Computed properties of BaMgO2 (Cmcm)

This crystal was derived from BaMgS2 (Pnma) by replacing S by O.

Structure relaxed by r2SCAN in our DFT code. Also run on that structure: the hybrid HSE06 (VASP).

Computing times, on virtual CPUs of a shared AMD EPYC server
Method | k-points | One run
r2SCAN (our DFT code) | 4×7×2 | 56 s on 1 CPU
SCAN (VASP) | 4×7×2 | not given
TASK (VASP) | 4×7×2 | not given
HSE06 (VASP) | 2×4×1 | not given
One run is the wall time to compute the 16-atom cell from scratch, at fixed geometry with those k-points, plus any analysis of its bands, orbitals and charges, which differs between methods.

For the thermal conductivity, force constants were fitted to randomly displaced supercells, with k-meshes of their own, for the phonons' Boltzmann equation with three-phonon, four-phonon and isotope scattering. The crystal is perfect, ordered and at its 0 K volume, and conduction and scattering by electrons are left out. With r2SCAN or PBEsol, half of about 90 measured crystals came within a fifth and nine in ten within a factor of 2, not counting the softest and most anharmonic, for which no value is given. Heat that tunnels between modes is added, by Wigner's formula. A random alloy can conduct several times less than an ordered one, and tens of times less if its masses differ widely. A learned potential lacks long-range dipole forces, and is typically 10 to 25% from DFT.

Band gap (eV): r2SCAN gives 3.74, HSE06 gives 4.71
Formation energy (eV/atom): r2SCAN gives −2.794
Volume per atom (Å³): r2SCAN gives 15.73
Mean lattice thermal conductivity at 300 K (W/(m K)): r2SCAN gives 6.92

In r2SCAN the valence edge is mainly O p; the conduction edge is mainly Ba d. The machine-learned potential PET-OMAD-S disagrees on the mean lattice thermal conductivity at 300 K, giving 4.47 W/(m K).

At 0 K, r2SCAN finds no imaginary vibration at the zone centre, though the machine-learned potential PET-OMAD-S finds a vibration that is very soft or unstable.

The crystal is orthorhombic (Cmcm). Its 16-atom cell in extended XYZ format, in Å:
16
Lattice="5.9849 0 0 0 3.4839 0 0 0 12.0744" pbc="T T T"
Mg 4.489 0.871 4.273
Mg 1.496 2.613 7.801
Mg 4.489 2.613 10.311
Mg 1.496 0.871 1.764
O 2.992 0.871 3.019
O 2.992 2.613 9.056
O 0 2.613 9.056
O 0 0.871 3.019
O 4.489 0.871 11.335
O 1.496 2.613 0.74
O 4.489 2.613 5.298
O 1.496 0.871 6.777
Ba 4.489 0.871 7.507
Ba 1.496 2.613 4.567
Ba 4.489 2.613 1.47
Ba 1.496 0.871 10.605